Crystal record: As4TeS5 (Cm)

This crystal was derived from As2Te3 (C2/m) by replacing 83.3% of the Te by S in an ordered pattern.

The geometry is from r2SCAN+D3(BJ) (VASP, 450 eV cutoff) under symmetry constraints. Values from the hybrid HSE06+D3 (VASP) and rev-vdW-DF2 (VASP) follow a separate relaxation.

Computing times, on virtual CPUs of a shared Intel Xeon server
Method | k-points | One run
r2SCAN+D3(BJ) (VASP) | 6×6×3 | not given
r2SCAN+D3(BJ) (GPAW) | 6×6×3 | 4.6 min on 6 CPUs
rev-vdW-DF2 (VASP) | 6×6×3 | not given
r2SCAN+D4 (VASP) | 6×6×3 | not given
MGGAC (VASP) | 6×6×3 | not given
HSE06+D3 (VASP) | 4×4×2 | not given
TPSSh (VASP) | 4×4×2 | not given
One run is the wall time to compute the 10-atom cell from scratch, at fixed geometry with those k-points, plus any analysis of its bands, orbitals and charges, which differs between methods. Semilocal runs correct the energies, forces and stresses of HSE06+D3 (VASP) for a coarse k-mesh, and a single run's time leaves them out.

Spin-orbit coupling is left out of the properties listed below, though the crystal holds Te. The formation energy's elemental references include the S8 molecule. HSE06+D3 (VASP): In tests on layered crystals, this functional mostly had a layer's own lattice within 1%, but put the layers 2 to 3% too far apart. The HSE06+D3 k-mesh is coarse, which can put its gap about 0.05 eV off.

Property | r2SCAN+D3(BJ) | HSE06+D3 | rev-vdW-DF2
Band gap (eV) | 0.90 | 1.23 | 0.84
Formation energy (eV/atom) | −0.126 | n/a | −0.178
Volume per atom (Å³) | 22.70 | 23.11 | 22.54
Harmonic-mean hole mass (m_e) | 0.48 | n/a | n/a

In r2SCAN+D3(BJ) the gap is indirect; the valence edge is mainly S p and As s.

At 0 K, the machine-learned potential PET-OMat-S+D3(BJ) finds no imaginary vibration in a supercell of 40 atoms. Its r2SCAN+D3(BJ) energy of mixing from As2Te3 and As2S3 in the C2/m structure is +11 meV/atom.

data_As4TeS5
_symmetry_space_group_name_H-M 'Cm'
_symmetry_Int_Tables_number 8
_cell_length_a 13.527
_cell_length_b 3.644
_cell_length_c 9.235
_cell_angle_alpha 90
_cell_angle_beta 94.24
_cell_angle_gamma 90
loop_
_atom_site_label
_atom_site_fract_x
_atom_site_fract_y
_atom_site_fract_z
As1 0.8792 0 0.5551
As2 0.1222 0 0.4417
As3 0.7064 0 0.1441
As4 0.3018 0 0.8604
S1 0.8618 0 0.0298
Te1 0.1147 0 0.9609
S2 0.7369 0 0.671
S3 0.2696 0 0.3485
S4 0.5484 0 0.3003
S5 0.4591 0 0.6881